Crystal record: EuAlO2Br (C2/m)

The starting structure is that of CaFeO2Cl (C2/m), with Ca replaced by Eu, Fe replaced by Al, and Cl replaced by Br.

VASP relaxed the atoms and the lattice in PBE+U, with PBE PAW potentials (O, Al, Br, Eu), a 520 eV cutoff, Gaussian smearing of 0.05 eV, U = 6 eV on Eu f and 7×7×2 k-points along the computed cell's own vectors. The spins are collinear and spin–orbit coupling is left out, so no moment has an orbital part. An atom's moment is the part within a sphere round it, so the atoms' moments needn't add up to the cell's. In a test, a search of spin orders like the one below ended with antiparallel spins for three in four known antiferromagnets, and with parallel ones for seven in eight ferromagnets.

Computing times, on virtual CPUs of a shared server
Method | k-points | Work | Runs | Total CPU time
PBE+U (VASP) | 7×7×2 | 1 cell of 10 atoms, relaxed | 8 | 18 h
A total includes any relaxation, mostly from another method's geometry, and further runs for band edges, spin states, other properties or references, whose cells and meshes can differ.

The atoms moved far, or the cell changed much in shape, as it relaxed. So its bonds may not be those of the starting structure. The PBE+U formation energy is against the pure elements, each relaxed by the same method. It includes the fitted corrections of Wang et al. (2021) that the Materials Project uses: −0.687 eV for each O and −0.534 eV for each Br. In a test on known compounds, such values lay typically 0.05 eV per atom from measured enthalpies, and over 0.18 in one case of ten. It doesn't show whether the crystal is stable against other compounds.

The crystal is monoclinic, C2/m (No. 12), with a = 9.768 Å, b = 3.808 Å, c = 10.346 Å, β = 102.0°. These and the sites are of the conventional cell, and the computed one has 10 atoms.

Element | Site | Position | Spin moment in PBE+U (μB)
O | 4i | 0.3115, 0, 0.4573 | 0.00
O | 4i | 0.0181, 0, 0.6262 | −0.02
Al | 4i | 0.1391, 0, 0.5049 | 0.00
Br | 4i | 0.6639, 0, 0.1207 | −0.02
Eu | 4i | 0.4039, 0, 0.2341 | 6.74

Net spin moment of the 10-atom cell: PBE+U gives 14.00 μB
Formation energy: PBE+U gives −3.071 eV/atom
Volume: PBE+U gives 18.82 Å³ per atom

In PBE+U the state given has parallel spins, and a gap at the computed k-points. Its spins started with sizes of 7 μB on Eu. The crystal was first relaxed from a start with parallel spins, and two other patterns of signs were then tried at that geometry. The first state is the one given. The nearest other had antiparallel spins that cancel, and lay within 1 meV per atom of Eu of it, above or below. So small a difference leaves the true order open. The relaxation kept the symmetry of the atoms and their starting spins. Any distortions of under 0.02 Å were then averaged out.